Relaxed structures: Pt4S4SeTe3

In Pt4S4SeTe3, one S atom in 12 (site 1 of 3) was replaced by P, As or Br. All runs used one cell of 36 atoms, in which the atoms and the lattice relaxed.

Pt4S4SeTe3 (Cm), relaxed in PBEsol:
{"group": "Cm", "cell": {"a": 10.239, "b": 7.516, "c": 8.258, "beta": 127.89}, "sites": [["Pt", "2a", 0.4844, 0.5, 0.486], ["Pt", "2a", 0.492, 0, 0.4925], ["Pt", "4b", 0.2543, 0.2527, 0.0101], ["S", "2a", 0.0662, 0.5, 0.8376], ["S", "2a", 0.4355, 0, 0.1672], ["S", "4b", 0.2933, 0.2501, 0.3328], ["Se", "2a", 0.4691, 0.5, 0.1707], ["Te", "2a", 0.0271, 0, 0.8365], ["Te", "4b", 0.2152, 0.2448, 0.6619]]}

P substituting for S (site 1 of 3) in Pt4S4SeTe3 (Cm), 1 in 12, relaxed in PBEsol:
36
Lattice="-5.012 0 -6.5172 5.0375 0 -6.5443 -5.0248 -11.3297 0.0135" pbc="T T T"
S -3.548 -7.559 -11.991
Te -1.137 -5.621 -10.861
Te -1.175 -1.899 -10.863
Pt -2.534 -7.548 -9.749
Pt -2.586 -3.773 -9.698
Pt 2.465 0 -9.71
S -3.742 -9.441 -8.709
S -3.752 -5.656 -8.7
S -3.741 -1.888 -8.672
S 1.283 -1.889 -8.723
Se -1.145 -3.77 -7.651
Se -6.17 -7.559 -7.637
S -1.432 -7.505 -7.649
S -1.394 0 -7.553
Se 3.838 0 -7.622
Pt -2.542 -9.479 -6.588
Pt -7.514 -9.42 -6.564
Pt -2.511 -5.633 -6.601
Pt -2.489 -1.91 -6.578
Pt 2.483 -1.851 -6.602
Te -3.918 -7.549 -5.46
S -3.561 -3.771 -5.46
Te 1.107 -3.781 -5.474
Te -3.895 0 -5.447
P 1.462 0 -5.442
Te -6.136 -9.483 -4.305
Te -1.188 -9.431 -4.332
Te -1.149 -5.709 -4.33
Te -1.111 -1.847 -4.318
Pt -2.599 -7.556 -3.167
Pt -2.547 -3.782 -3.219
Pt 2.461 0 -3.21
S -3.764 -5.674 -2.17
S -3.754 -9.442 -2.142
S -1.445 -3.824 -1.118
Pt -2.524 -5.696 -0.071

As substituting for S (site 1 of 3) in Pt4S4SeTe3 (Cm), 1 in 12, relaxed in PBEsol:
36
Lattice="-5.0068 0 -6.5242 5.047 0 -6.5637 -5.0269 -11.3534 0.0197" pbc="T T T"
S -3.531 -7.573 -12.012
Te -1.123 -5.62 -10.883
Te -1.186 -1.89 -10.89
Pt -2.517 -7.547 -9.769
Pt -2.574 -3.775 -9.716
Pt -2.539 0 -9.705
Pt 2.478 0 -9.73
S 1.306 -1.91 -8.756
S -3.721 -9.443 -8.736
S -3.736 -5.659 -8.717
S -3.723 -1.891 -8.669
S -1.405 -7.493 -7.672
Se -1.136 -3.77 -7.664
Se -6.163 -7.583 -7.644
Se 3.829 0 -7.631
S -1.371 0 -7.535
Pt -2.526 -9.455 -6.629
Pt -7.504 -9.439 -6.555
Pt -2.498 -5.636 -6.614
Pt -2.477 -1.915 -6.575
Pt 2.501 -1.898 -6.649
Te -3.907 -7.551 -5.474
S -3.551 -3.78 -5.468
Te 1.119 -3.803 -5.493
As 1.341 0 -5.471
Te -3.889 0 -5.449
Te -6.14 -9.492 -4.291
Te -1.206 -9.464 -4.346
Te -1.143 -5.734 -4.339
Te -1.113 -1.861 -4.31
Pt -2.594 -7.579 -3.172
Pt -2.537 -3.807 -3.225
S -3.756 -5.695 -2.173
S -3.743 -9.462 -2.125
S -1.425 -3.86 -1.128
Pt -2.518 -5.718 -0.07

Br substituting for S (site 1 of 3) in Pt4S4SeTe3 (Cm), 1 in 12, relaxed in PBEsol:
36
Lattice="-5.0861 0 -6.4978 5.1765 0 -6.5778 -5.1313 -11.3199 0.04" pbc="T T T"
S -3.527 -7.547 -11.988
Te -1.139 -1.901 -10.868
Te -1.106 -5.605 -10.849
Pt -2.541 -7.515 -9.74
Pt -2.578 -3.755 -9.694
Pt -2.552 0 -9.652
Pt 2.55 0 -9.738
S 1.389 -1.915 -8.752
S -3.742 -9.404 -8.712
S -3.77 -5.615 -8.685
S -3.751 -1.89 -8.656
Se 3.972 0 -7.665
Se -6.267 -7.562 -7.596
S -1.44 -7.488 -7.63
Se -1.136 -3.758 -7.636
S -1.441 0 -7.577
Pt -2.502 -9.361 -6.657
Pt 2.629 -1.959 -6.697
Pt -2.511 -5.613 -6.587
Pt -2.509 -1.906 -6.56
Pt -7.64 -9.414 -6.52
Te -3.956 -7.515 -5.45
S -3.572 -3.773 -5.45
Te 1.175 -3.805 -5.49
Br 1.261 0 -5.547
Te -3.972 0 -5.439
Te -1.184 -9.419 -4.33
Te -1.152 -5.715 -4.311
Te -1.169 -1.878 -4.28
Te -6.3 -9.442 -4.24
Pt -2.623 -7.565 -3.156
Pt -2.586 -3.805 -3.202
S -3.796 -9.43 -2.118
S -3.816 -5.705 -2.147
S -1.485 -3.832 -1.092
Pt -2.557 -5.707 -0.049
